Computed properties of In6NbSbTe4 (C2/m)

In6NbSbTe4 was modelled from In3SbTe2 (P-3m1) by replacing 50% of the Sb by Bi in an ordered pattern, then replacing Bi by Nb.

Structure relaxed by PBEsol in our DFT code. Relaxed separately: the hybrid HSE06 (our DFT code) and r2SCAN (our DFT code).

Computing times, on virtual CPUs of a shared AMD EPYC server
Method | k-points | One run
PBEsol (our DFT code) | 7×4×7 | 2 min on 1 CPU
r2SCAN (our DFT code) | 7×4×7 | 66 s on 2 CPUs
OFR2 (VASP) | 7×4×7 | not given
HSEsol (our DFT code) | 7×4×7 | 71 s on 16 CPUs
HSE06 (our DFT code) | 7×4×7 | 99 s on 16 CPUs
One run is the wall time to compute the 12-atom cell from scratch, at fixed geometry with those k-points, plus any analysis of its bands, orbitals and charges, which differs between methods.

An atom moved by 0.9 Å as the cell relaxed, so its bonds may not be those that it was built with. The cell's proportions changed by 32% as it relaxed. A machine-learned potential finds that this structure, once disturbed, distorts and gains at least 127 meV per atom. HSE06 tends to make a metal's bands too wide and its moments too large, so a GGA is often nearer to measurement. The density of states is a broadened average over interpolated bands, and can be 20% or more from the value at the Fermi level itself.

Property | Method and value
Formation energy (eV/atom) | PBEsol gives 0.025, HSE06 gives −0.023, r2SCAN gives −0.050
Volume per atom (Å³) | PBEsol gives 27.52, HSE06 gives 28.67, r2SCAN gives 29.07
Bulk modulus (GPa) | PBEsol gives 43, r2SCAN gives 34
Density of states within 0.4 eV of E_F (states/eV per atom) | PBEsol gives 0.50, HSE06 gives 0.31, r2SCAN gives 0.43

It has no band gap in PBEsol, and the states at the Fermi level are mainly Nb d and Te p. It has none in HSEsol or HSE06 either. The machine-learned potential SevenNet-l3i5 has no result, as it relaxes the crystal to another structure.

At 0 K, PBEsol finds it unstable, with imaginary vibration at the zone centre (down to 119i cm⁻¹). In PBEsol it is unstable against its elements.

Monoclinic, C2/m (No. 12), with a = 23.251 Å, b = 4.448 Å, c = 6.453 Å, β = 98.2°
In 4i (0.2525, 0, 0.181), 4i (0.0804, 0, 0.395), 4i (0.5789, 0, 0.026)
Nb 2a (0, 0, 0)
Sb 2d (0, 1/2, 1/2)
Te 4i (0.1274, 0, 0.827), 4i (0.3202, 0, 0.640)